Relaxed structures from a DFT study of Hf on Cd's site in CdSe (P63mc)

They can include metastable forms and reference structures, such as a clean host or a free molecule. Learned potentials proposed many of the starting structures, and made any amorphous part.

A periodic cell (Cd23HfSe24, charge +2), relaxed in r2SCAN+rVV10:
48
Lattice="8.6326 0 -7.0431 -4.3163 7.476 -7.0431 4.3163 7.476 7.0431" pbc="T T T"
Cd 2.105 8.685 -10.557
Se 4.304 4.982 -7.924
Se 2.158 8.726 -7.935
Se 6.47 8.731 -7.93
Cd 4.259 2.529 -7.001
Cd 2.153 6.236 -7.027
Cd 6.399 6.264 -7.019
Cd 0.058 10.015 -7.02
Cd 4.312 9.973 -7.022
Cd 8.637 9.959 -7.024
Cd 6.483 13.63 -7.021
Se 8.64 2.487 -4.524
Se 4.314 2.505 -4.371
Se -2.166 6.221 -4.373
Se 2.154 6.243 -4.384
Se 6.468 6.233 -4.401
Se 0.009 9.973 -4.401
Se 4.317 9.97 -4.393
Se 8.625 9.959 -4.38
Se 6.479 13.701 -4.402
Cd 0.013 4.976 -3.595
Cd 4.308 5.007 -3.522
Cd 8.619 5.047 -3.507
Cd -2.082 8.691 -3.507
Cd 2.168 8.731 -3.515
Cd 6.464 8.726 -3.516
Cd 8.622 12.446 -3.518
Cd 0.021 12.455 -3.518
Cd 4.324 12.453 -3.516
Se 4.32 4.991 -0.886
Se 8.63 4.984 -0.887
Se 2.148 8.705 -0.873
Se 6.489 8.712 -0.874
Se 0.003 12.448 -0.881
Se 4.32 12.473 -0.874
Se 2.068 1.291 -0.835
Se -0.002 4.889 -0.841
Se 10.869 8.771 -0.835
Hf -0.005 2.496 -0.011
Cd 6.473 6.231 0.016
Cd 2.223 6.255 0.045
Cd 4.318 9.966 -0.027
Cd 2.153 13.631 0.04
Se 4.319 9.961 2.634
Se 2.167 6.214 2.672
Se 6.484 6.221 2.66
Cd 2.157 8.725 3.449
Cd 6.469 8.711 3.452

A periodic cell (Cd47HfSe48, charge +2), relaxed in r2SCAN+rVV10:
96
Lattice="0 0 14.0861 12.9489 7.476 0 0 14.9521 0" pbc="T T T"
Cd 4.391 2.539 0.034
Cd 6.482 6.233 0.02
Cd 2.235 6.264 0.042
Cd 4.316 9.966 0.007
Cd 8.566 10.014 0.042
Cd 2.152 13.617 0.042
Cd 6.468 13.705 0.021
Cd 10.71 13.74 0.037
Cd 8.632 17.442 0.004
Cd 12.947 17.434 0.021
Cd 10.799 21.094 0.036
Se 0.003 2.49 2.51
Se 4.318 9.966 2.645
Se 8.636 17.442 2.643
Se 4.324 2.504 2.655
Se 2.169 6.223 2.661
Se 6.481 6.231 2.655
Se 0.002 9.961 2.655
Se 8.633 9.979 2.661
Se 2.151 13.697 2.661
Se 6.471 13.707 2.656
Se 10.778 13.7 2.657
Se 10.803 21.171 2.656
Cd 2.163 8.733 3.544
Cd 6.462 8.716 3.544
Cd 10.726 8.678 3.545
Cd 4.327 12.447 3.544
Cd 12.945 12.538 3.548
Cd 2.235 16.158 3.547
Cd 6.491 16.193 3.543
Cd 10.789 16.209 3.543
Cd 8.625 19.924 3.542
Cd 4.337 4.994 3.558
Cd 0.001 12.435 3.559
Cd 8.613 12.471 3.56
Se 2.152 1.249 6.166
Se 0.001 4.97 6.166
Se 4.318 4.98 6.191
Se 2.16 8.716 6.179
Se 6.478 8.722 6.18
Se 10.801 8.724 6.165
Se 0.001 12.458 6.191
Se 4.315 12.458 6.18
Se 8.635 12.458 6.192
Se 6.473 16.198 6.179
Se 10.792 16.191 6.179
Se 8.638 19.935 6.178
Cd 0.002 2.488 7.035
Cd 2.163 6.23 7.041
Cd 6.482 6.23 7.043
Cd 0.002 9.96 7.044
Cd 4.318 9.965 7.049
Cd 8.631 9.966 7.042
Cd 2.162 13.699 7.042
Cd 6.472 13.707 7.045
Cd 10.791 13.707 7.047
Cd 4.323 17.442 7.047
Cd 8.635 17.442 7.044
Cd 10.791 21.176 7.045
Se 0.003 2.488 9.694
Se 2.165 6.232 9.698
Se 6.481 6.229 9.686
Se 0.002 9.959 9.686
Se 4.319 9.965 9.694
Se 8.629 9.966 9.699
Se 2.163 13.697 9.699
Se 6.473 13.706 9.687
Se 10.794 13.704 9.703
Se 4.322 17.441 9.703
Se 8.636 17.441 9.69
Se 10.792 21.176 9.701
Cd 0.007 4.993 10.479
Cd 4.33 4.988 10.536
Cd 10.779 8.714 10.477
Cd 0.002 12.442 10.535
Cd 8.623 12.465 10.536
Cd 2.171 16.184 10.48
Cd 2.16 8.73 10.556
Cd 6.466 8.713 10.555
Cd 4.329 12.451 10.554
Cd 6.487 16.191 10.551
Cd 10.792 16.205 10.55
Cd 8.625 19.926 10.55
Se 2.075 1.291 13.249
Se 0 4.883 13.249
Se 4.321 4.986 13.188
Se 8.635 4.993 13.202
Se 2.149 8.713 13.206
Se 6.487 8.718 13.205
Se 10.88 8.771 13.246
Se 0.002 12.451 13.187
Se 4.313 12.469 13.204
Se 8.626 12.459 13.187
Se 6.466 16.188 13.202
Se 10.799 16.187 13.202
Hf 0.003 2.491 14.069

A periodic cell (Cd23HfSe24, charge +2), relaxed in HSE06:
48
Lattice="8.6326 0 -7.0431 -4.3163 7.476 -7.0431 4.3163 7.476 7.0431" pbc="T T T"
Cd 2.098 8.676 -10.553
Se 4.303 4.982 -7.922
Se 2.158 8.722 -7.933
Se 6.467 8.73 -7.933
Cd 4.241 2.535 -6.999
Cd 2.151 6.233 -7.028
Cd 6.389 6.271 -7.021
Cd 0.068 10.016 -7.019
Cd 4.311 9.969 -7.023
Cd 8.632 9.956 -7.024
Cd 6.478 13.614 -7.02
Se 8.641 2.49 -4.514
Se 4.318 2.509 -4.37
Se -2.165 6.222 -4.37
Se 2.157 6.247 -4.384
Se 6.467 6.236 -4.404
Se 0.013 9.977 -4.402
Se 4.32 9.973 -4.394
Se 8.628 9.962 -4.381
Se 6.483 13.702 -4.404
Cd 0.017 4.979 -3.606
Cd 4.31 5.01 -3.521
Cd 8.619 5.062 -3.508
Cd -2.071 8.689 -3.506
Cd 2.173 8.735 -3.512
Cd 6.466 8.728 -3.516
Cd 8.623 12.444 -3.517
Cd 0.027 12.456 -3.513
Cd 4.328 12.452 -3.514
Se 4.318 4.989 -0.882
Se 8.623 4.98 -0.89
Se 2.143 8.707 -0.868
Se 6.485 8.709 -0.872
Se 0.001 12.446 -0.876
Se 4.316 12.472 -0.87
Se 2.076 1.283 -0.838
Se -0.005 4.896 -0.841
Se 10.856 8.763 -0.84
Hf -0.007 2.489 -0.017
Cd 6.473 6.23 0.018
Cd 2.231 6.262 0.047
Cd 4.316 9.964 -0.032
Cd 2.151 13.615 0.045
Se 4.319 9.965 2.634
Se 2.172 6.218 2.674
Se 6.489 6.223 2.662
Cd 2.158 8.729 3.437
Cd 6.472 8.712 3.44

A periodic cell (Cd23HfSe24, charge +1, net moment 1 μB), relaxed in HSE06:
48
Lattice="8.6326 0 -7.0431 -4.3163 7.476 -7.0431 4.3163 7.476 7.0431" pbc="T T T"
Cd 4.315 4.983 -10.558
Cd 2.16 8.692 -10.559
Se 4.295 4.973 -7.918
Se 2.163 8.718 -7.923
Se 6.461 8.718 -7.944
Cd 4.257 2.498 -7.002
Cd 2.15 6.236 -7.032
Cd 6.409 6.252 -7.044
Cd 0.055 9.983 -7.022
Cd 4.313 9.964 -7.038
Cd 8.61 9.954 -7.032
Cd 6.446 13.662 -7.044
Se 8.624 2.496 -4.495
Se 4.333 2.501 -4.361
Se -2.155 6.229 -4.384
Se 2.177 6.248 -4.391
Se 6.484 6.234 -4.412
Se 0.011 9.983 -4.385
Se 4.326 9.975 -4.396
Se 8.636 9.97 -4.387
Se 6.482 13.702 -4.412
Cd 0.028 4.997 -3.564
Cd 4.328 5.001 -3.508
Cd 8.638 5.016 -3.54
Cd -2.127 8.717 -3.535
Cd 2.173 8.734 -3.51
Cd 6.475 8.724 -3.514
Cd 0.036 12.464 -3.501
Cd 4.338 12.455 -3.506
Se -0.026 4.936 -0.871
Se 4.307 4.98 -0.863
Se 8.611 4.977 -0.902
Se 2.122 8.696 -0.862
Se 6.459 8.706 -0.872
Se 10.806 8.765 -0.851
Se -0.018 12.453 -0.86
Se 4.306 12.458 -0.861
Se 2.154 1.255 -0.838
Hf 0.026 2.48 -0.062
Cd 2.188 6.233 0.04
Cd 6.466 6.225 0.02
Cd 4.294 9.948 -0.023
Cd 2.148 13.644 0.026
Se 4.318 9.974 2.647
Se 2.18 6.236 2.676
Se 6.497 6.24 2.669
Cd 2.162 8.736 3.496
Cd 6.482 8.733 3.485

A periodic cell (Cd23HfSe24, charge +2), relaxed in DD-RSH-CAM:
48
Lattice="8.6326 0 -7.0431 -4.3163 7.476 -7.0431 4.3163 7.476 7.0431" pbc="T T T"
Cd 2.101 8.677 -10.553
Se 4.305 4.982 -7.921
Se 2.159 8.722 -7.934
Se 6.467 8.73 -7.934
Cd 4.243 2.534 -6.999
Cd 2.152 6.234 -7.028
Cd 6.391 6.272 -7.022
Cd 0.068 10.014 -7.021
Cd 4.311 9.969 -7.023
Cd 8.631 9.957 -7.024
Cd 6.477 13.616 -7.022
Se 8.64 2.49 -4.52
Se 4.32 2.509 -4.37
Se -2.166 6.223 -4.37
Se 2.157 6.248 -4.384
Se 6.468 6.234 -4.405
Se 0.011 9.976 -4.403
Se 4.32 9.972 -4.393
Se 8.628 9.961 -4.381
Se 6.483 13.703 -4.405
Cd 0.016 4.979 -3.604
Cd 4.31 5.011 -3.521
Cd 8.619 5.059 -3.508
Cd -2.074 8.691 -3.507
Cd 2.172 8.735 -3.512
Cd 6.466 8.727 -3.515
Cd 8.622 12.444 -3.517
Cd 0.027 12.456 -3.513
Cd 4.329 12.452 -3.513
Se 4.316 4.988 -0.882
Se 8.623 4.979 -0.89
Se 2.142 8.707 -0.867
Se 6.486 8.708 -0.872
Se 0.001 12.448 -0.875
Se 4.316 12.473 -0.869
Se 2.074 1.285 -0.836
Se -0.005 4.892 -0.839
Se 10.859 8.765 -0.838
Hf -0.006 2.488 -0.019
Cd 6.473 6.229 0.018
Cd 2.229 6.261 0.047
Cd 4.316 9.964 -0.031
Cd 2.152 13.617 0.044
Se 4.319 9.965 2.637
Se 2.171 6.217 2.674
Se 6.489 6.224 2.662
Cd 2.157 8.727 3.439
Cd 6.473 8.712 3.442

A periodic cell (Cd23HfSe24, charge +1, net moment 1 μB), relaxed in DD-RSH-CAM:
48
Lattice="8.6326 0 -7.0431 -4.3163 7.476 -7.0431 4.3163 7.476 7.0431" pbc="T T T"
Cd 2.154 8.7 -10.565
Se 4.301 4.978 -7.914
Se 2.163 8.722 -7.927
Se 6.462 8.725 -7.933
Cd 4.277 2.504 -7.01
Cd 2.152 6.235 -7.032
Cd 6.427 6.251 -7.035
Cd 0.041 9.989 -7.032
Cd 4.313 9.974 -7.035
Cd 8.622 9.958 -7.031
Cd 6.469 13.675 -7.038
Se 8.636 2.49 -4.479
Se 4.323 2.499 -4.368
Se -2.161 6.228 -4.379
Se 2.165 6.242 -4.389
Se 6.479 6.23 -4.401
Se 0.008 9.978 -4.396
Se 4.321 9.972 -4.394
Se 8.629 9.966 -4.388
Se 6.482 13.704 -4.406
Cd 0.017 4.989 -3.557
Cd 4.319 4.999 -3.516
Cd 8.635 5.006 -3.526
Cd -2.121 8.713 -3.523
Cd 2.167 8.731 -3.515
Cd 6.472 8.721 -3.517
Cd 0.019 12.46 -3.51
Cd 4.329 12.458 -3.516
Cd 8.628 12.453 -3.513
Se -0.026 4.93 -0.866
Se 4.313 4.987 -0.873
Se 8.626 4.989 -0.887
Se 2.138 8.702 -0.869
Se 6.473 8.715 -0.871
Se 10.818 8.766 -0.865
Se -0.008 12.454 -0.869
Se 4.316 12.458 -0.87
Se 2.134 1.252 -0.83
Hf 0.009 2.485 -0.035
Cd 2.182 6.231 0.025
Cd 6.472 6.231 0.016
Cd 4.307 9.957 -0.016
Cd 2.154 13.652 0.026
Se 4.318 9.969 2.65
Se 2.169 6.222 2.659
Se 6.485 6.234 2.663
Cd 2.155 8.722 3.487
Cd 6.474 8.724 3.492
